Relaxed structures: InAlO3

In InAlO3, every In atom was replaced by Ga, Y or La. Each began in the structure of InAlO3, and the atoms and the lattice relaxed within its symmetry.

YAlO3 (Pm-3m), held on the lattice of InAlO3, relaxed in PBE (VASP):
{"group": "Pm-3m", "cell": {"a": 3.718}, "sites": [["Al", "1a", 0, 0, 0], ["O", "3d", 0, 0, 0.5], ["Y", "1b", 0.5, 0.5, 0.5]]}
